Relaxed structures: PbHfO3

Biaxial strain was applied to PbHfO3 in the (0001) plane. Positive strain is tensile. The atoms and the rest of the lattice relaxed, so that the only stress is the imposed one.

PbHfO3 (R3m), -1% biaxial strain in the (0001) plane, relaxed in PBE (VASP):
{"group": "R3m", "cell": {"a": 5.82, "c": 7.38}, "sites": [["Hf", "3a", 0, 0, 0.5], ["O", "9b", 0.1734, 0.3468, 0.3598], ["Pb", "3a", 0, 0, 0.9496]]}

PbHfO3 (R3m), +1% biaxial strain in the (0001) plane, relaxed in PBE (VASP):
{"group": "R3m", "cell": {"a": 5.938, "c": 7.261}, "sites": [["Hf", "3a", 0, 0, 0.5017], ["O", "9b", 0.0138, 0.5069, 0.9729], ["Pb", "3a", 0, 0, 0.0507]]}

PbHfO3 (R3m), +2% biaxial strain in the (0001) plane, relaxed in PBE (VASP):
{"group": "R3m", "cell": {"a": 5.997, "c": 7.205}, "sites": [["Hf", "3a", 0, 0, 0.5025], ["O", "9b", 0.0139, 0.5069, 0.9726], ["Pb", "3a", 0, 0, 0.0509]]}

PbHfO3 (R3m), +2% biaxial strain in the (0001) plane, other dimensions held, relaxed in PBE (VASP):
{"group": "R3m", "cell": {"a": 5.997, "c": 7.319}, "sites": [["Hf", "3a", 0, 0, 0.5019], ["O", "9b", 0.0132, 0.5066, 0.9714], ["Pb", "3a", 0, 0, 0.0551]]}
